CoNiAl2 (I4/mmm)

The starting structure is that of NiAl (Pm-3m), with 1/2 of the Ni replaced by Co in one ordered arrangement.

How was it computed?
VASP relaxed the cell in PBE, with PBE PAW potentials (Al, Co, Ni), a 450 eV cutoff, Gaussian smearing of 0.1 eV. A copy was also relaxed with the machine-learned potential PET-OMat-S.

Computing times, on virtual CPUs of a shared server
Method | k-points | One run
PBE (VASP) | 9×9×9 | 2.6 min on 2 CPUs
PET-OMat-S | n/a | under 1 s on 1 CPU
One run is the wall time to compute the 8-atom cell from scratch, at fixed geometry with those k-points, plus any analysis of its bands, orbitals and charges, which differs between methods.

The density of states is a broadened average over interpolated bands, and can be 20% or more from the value at the Fermi level itself. Bulk CoNiAl2 was computed with parallel spins. At its relaxed geometry under PBE, the lower of two antiparallel starts ends within 15 meV per magnetic atom, so the true order is left open.

Where are the atoms?
Tetragonal, I4/mmm (No. 139), with a = 4.051 Å, c = 11.613 Å
Al 4d (0, 1/2, 1/4), 4c (0, 1/2, 0)
Co 4e (0, 0, 0.3767)
Ni 4e (0, 0, 0.1274)

What does the calculation predict?
Property | Method and value
Formation energy (eV/atom) | PBE gives −0.609, PET-OMat-S gives −0.608
Spin moment per atom (μB) | PBE gives 0.17
Volume per atom (Å³) | PBE gives 11.91, PET-OMat-S gives 11.86
Bulk modulus (GPa) | PBE gives 162, PET-OMat-S gives 162
Density of states at E_F (states/eV per atom) | PBE gives 0.61
Shear modulus (GPa) | PBE gives 70, PET-OMat-S gives 68
Highest phonon at Γ (cm⁻¹) | PBE gives 356, PET-OMat-S gives 361

It has no band gap in PBE, and the states at the Fermi level are mainly Co d and Ni d. The force field EAM disagrees on the shear modulus, giving 90 GPa.

What has been measured?
A sample of this composition has been made, with a cell that fits Pm-3m (Muralikrishna et al., 2020).

What is known of its stability?
At 0 K, PBE finds no imaginary vibration at the zone centre.